Computed properties of NiCuTe (F-43m)

The starting structure is a calculated one from the Open Quantum Materials Database.

Our DFT code relaxed the cell in r2SCAN, with our DFT code's soft PAW datasets, plane waves to 500 eV, Gaussian smearing of 0.1 eV. A copy was also relaxed with PBEsol (our DFT code).

Computing times, on virtual CPUs of a shared AMD EPYC server
Method | k-points | One run
r2SCAN (our DFT code) | 12×12×12 | 29 s on 1 CPU
PBEsol (our DFT code) | 12×12×12 | 22 s on 1 CPU
MGGAC (VASP) | 12×12×12 | not given
r2SCAN+rVV10 (our DFT code) | 12×12×12 | 50 s on 1 CPU
HSE06 (our DFT code) | 10×10×10 | 64 s on 4 CPUs
RPA@r2SCAN (VASP) | n/a | not given
PBEsol+DMFT (w2dynamics) | 18×18×18 | not given
One run is the wall time to compute the 3-atom cell from scratch, at fixed geometry with those k-points, plus any analysis of its bands, orbitals and charges, which differs between methods. The RPA's time for a cell covers about twenty starts of its program, on the primitive cell and several k-meshes, which count as one run. DMFT's k-points and times are for primitive cells, which can have fewer atoms, and one run covers its bands and all the iterations of its loop.

The properties listed below are for a state with no moment on Ni. The plasma energy is the unscreened one, from the bands' slopes on the Fermi surface, which was sampled on a fine grid of its own, and not on the k-mesh. It is not the plasmon's energy, which is shifted by transitions between bands. Among metals that have been measured, Drude fits to optical data mostly come within 10% of such values for simple and noble metals. They are up to about 40% lower for transition metals and their compounds, and lower still for strongly correlated ones. The resistivity is only the part that phonons cause in a perfect, ordered crystal, by the Boltzmann equation with harmonic phonons and no thermal expansion. In tests, half of 74 compounds measured 1.1 to 2 times r2SCAN's value, or 1.2 to 2.1 times PBEsol's, in part from their defects. A quarter measured more, carbides often several times as much, and a few about a third less than was computed.

The crystal is cubic (F-43m). Its primitive cell in JSON:
{"lattice_angstrom": [[0.0, 2.9129, 2.9129], [2.9129, 0.0, 2.9129], [2.9129, 2.9129, 0.0]], "species": ["Ni", "Cu", "Te"], "fractional": [[0.75, 0.75, 0.75], [0.0, 0.0, 0.0], [0.5, 0.5, 0.5]]}

Property | r2SCAN | PBEsol
Formation energy (eV/atom) | −0.068 | −0.085
Volume per atom (Å³) | 16.48 | 16.14
Resistivity from phonons at 300 K (mean over directions), in μΩ cm | 17.3 | 16.6
Drude plasma energy (mean over directions), in eV | 5.65 | 5.68

It has no band gap in r2SCAN, and the states at the Fermi level are mainly Ni d and Te p. It has none in HSE06 either. Dynamical mean-field theory (PBEsol+DMFT in w2dynamics; U = 8.5 eV and J = 0.93 eV on Ni d; a static U of 2 eV on Te p) describes the paramagnet at 600 K. Such results depend on U and J, and some true Mott insulators stay metals. The paramagnet is a Fermi liquid. It has a mass enhancement of 1.2 and no large unscreened d moment.

At 0 K, r2SCAN finds no imaginary vibration in a supercell of 192 atoms. The RPA's numerical error is about 5 meV per atom in a crystal with a clear gap and 15 in one without, or at times three times that, so it doesn't resolve smaller differences. Its formation energies count from magnetic elements whose own energies can be 0.1 to 0.2 eV per atom off. In RPA@r2SCAN (VASP), at the r2SCAN geometry, this crystal's formation energy from the elements is −0.119 eV/atom.